Relaxed structures: In3GaN4

Biaxial strain was applied to In3GaN4 in the (110) plane. Positive strain is tensile. Indices refer to the conventional cell of the ordered crystal (P-43m). The atoms and the rest of the lattice relaxed, so that the only stress is the imposed one.

In3GaN4 (P-43m), +1.2% biaxial strain in the (110) plane, relaxed in PBEsol (VASP):
{"group": "Cmm2", "cell": {"a": 6.818, "b": 6.961, "c": 4.922}, "sites": [["Ga", "2a", 0, 0, 0.9996], ["In", "2b", 0, 0.5, 0.997], ["In", "4c", 0.25, 0.25, 0.498], ["N", "4d", 0.2349, 0, 0.2364], ["N", "4e", 0, 0.234, 0.7673]]}

In3GaN4 (P-43m), +2.4% biaxial strain in the (110) plane, relaxed in PBEsol (VASP):
{"group": "Cmm2", "cell": {"a": 6.764, "b": 7.043, "c": 4.98}, "sites": [["Ga", "2a", 0, 0, 0.9995], ["In", "2b", 0, 0.5, 0.9945], ["In", "4c", 0.25, 0.25, 0.4964], ["N", "4d", 0.2353, 0, 0.2381], ["N", "4e", 0, 0.2337, 0.7685]]}

In3GaN4 (P-43m), +3.6% biaxial strain in the (110) plane, relaxed in PBEsol (VASP):
{"group": "Cmm2", "cell": {"a": 6.716, "b": 7.126, "c": 5.039}, "sites": [["Ga", "2a", 0, 0, 0.9995], ["In", "2b", 0, 0.5, 0.9925], ["In", "4c", 0.25, 0.25, 0.4951], ["N", "4d", 0.2358, 0, 0.2394], ["N", "4e", 0, 0.2335, 0.7695]]}

In3GaN4 (P-43m), +3.6% biaxial strain in the (110) plane, other dimensions held, relaxed in PBEsol (VASP):
{"group": "Cmm2", "cell": {"a": 6.878, "b": 7.126, "c": 5.039}, "sites": [["Ga", "2a", 0, 0, 0.9998], ["In", "2b", 0, 0.5, 0.9959], ["In", "4c", 0.25, 0.25, 0.4972], ["N", "4d", 0.2354, 0, 0.2374], ["N", "4e", 0, 0.2343, 0.7674]]}
